Orthorhombic TaV3Si3Ge from first principles

TaV3Si3Ge was modelled from TaTi3Si3Ge (Pm; itself made from TiSi by substitution) by replacing Ti by V.

GPAW relaxed the cell in PBEsol, with GPAW's PBE PAW data sets, plane waves to 550 eV, Gaussian smearing of 0.1 eV. A copy was also relaxed with the machine-learned potential PET-MAD-S 1.6.

Computing times, on virtual CPUs of a shared server
Method | k-points | One run
PBEsol (GPAW) | 8×10×5 | 3 min on 6 CPUs
PET-MAD-S 1.6 | n/a | under 1 s on 1 CPU
One run is the wall time to compute the 8-atom cell from scratch, at fixed geometry with those k-points, plus any analysis of its bands, orbitals and charges, which differs between methods.

A machine-learned potential finds that this structure, once disturbed, distorts and gains at least 50 meV per atom. The density of states is a broadened average over interpolated bands, and can be 20% or more from the value at the Fermi level itself.

The crystal is orthorhombic (Pmm2). Its primitive cell in fractional coordinates:
a, b, c = 4.394, 3.326, 7.534 Å; α, β, γ = 90°, 90°, 90°
Si 0.4492 0 0.2622
Si 0.4492 0 0.7381
Si 0.9492 0.5 0.7463
V 0.9492 0 0.5059
V 0.4492 0.5 0.5009
V 0.9492 0 0.9936
Ge 0.9492 0.5 0.254
Ta 0.4492 0.5 0.999

Property | Method and value
Formation energy (eV/atom) | PBEsol gives −0.291, PET-MAD-S 1.6 gives −0.185
Volume per atom (Å³) | PBEsol gives 13.76, PET-MAD-S 1.6 gives 13.91
Density of states at E_F (states/eV per atom) | PBEsol gives 0.65

It has no band gap in PBEsol, and the states at the Fermi level are mainly V d.

At 0 K, PET-MAD-S 1.6 finds it unstable, with imaginary vibration at the zone centre (down to 130i cm⁻¹).